Relaxed structures: AlGaO3

Films of AlGaO3 with (100) faces were cut to different thicknesses. Each has the bulk's composition, and bare surfaces. Indices refer to the conventional cell of the ordered crystal (C2/m). The in-plane lattice was held at the bulk's, and all atoms relaxed.

The (100) surface of AlGaO3 (C2/m), 5.9 Å film, relaxed in PBE (VASP):
10
Lattice="2.992 0 0 0 5.7852 0 0 0 17.1403" pbc="T T F"
O 1.496 1.745 6.539
O 1.496 4.145 6.539
Al 0 2.945 6.853
Ga 1.496 0.052 7.341
O 0 0.052 8.455
O 0 2.945 8.685
Ga 1.496 2.945 9.8
Al 0 0.052 10.287
O 1.496 1.252 10.601
O 1.496 4.637 10.602

The (100) surface of AlGaO3 (C2/m), 11.8 Å film, relaxed in PBE (VASP):
20
Lattice="2.992 0 0 0 5.7852 0 0 0 23.035" pbc="T T F"
O 1.496 4.154 6.542
O 1.496 1.732 6.562
Al 0 2.946 6.825
Ga 1.496 0.046 7.413
O 0 0.034 8.541
O 0 2.97 8.646
Ga 1.496 2.933 9.726
Al 0 0.112 10.426
O 1.496 1.284 10.55
O 1.496 4.577 10.637
O 0 5.704 12.398
O 0 3.211 12.485
Al 1.496 4.384 12.609
Ga 0 1.563 13.309
O 1.496 1.526 14.389
O 1.496 4.462 14.494
Ga 0 4.45 15.622
Al 1.496 1.549 16.21
O 0 0.341 16.493
O 0 2.764 16.473

The (100) surface of AlGaO3 (C2/m), 17.7 Å film, relaxed in PBE (VASP):
30
Lattice="2.992 0 0 0 5.7852 0 0 0 28.9298" pbc="T T F"
O 1.496 4.152 6.54
O 1.496 1.728 6.563
Al 0 2.943 6.822
Ga 1.496 0.041 7.416
O 0 0.028 8.545
O 0 2.972 8.642
Ga 1.496 2.932 9.719
Al 0 0.124 10.432
O 1.496 1.284 10.537
O 1.496 4.571 10.643
O 0 5.713 12.402
O 0 3.191 12.512
Al 1.496 4.374 12.587
Ga 0 1.551 13.381
O 1.496 1.506 14.476
O 1.496 4.489 14.454
Ga 0 4.443 15.549
Al 1.496 1.62 16.342
O 0 2.804 16.418
O 0 0.281 16.528
O 1.496 1.423 18.287
O 1.496 4.711 18.393
Al 0 0.085 18.497
Ga 1.496 3.062 19.211
O 0 3.022 20.287
O 0 0.181 20.385
Ga 1.496 0.168 21.514
Al 0 3.051 22.108
O 1.496 1.843 22.39
O 1.496 4.267 22.367
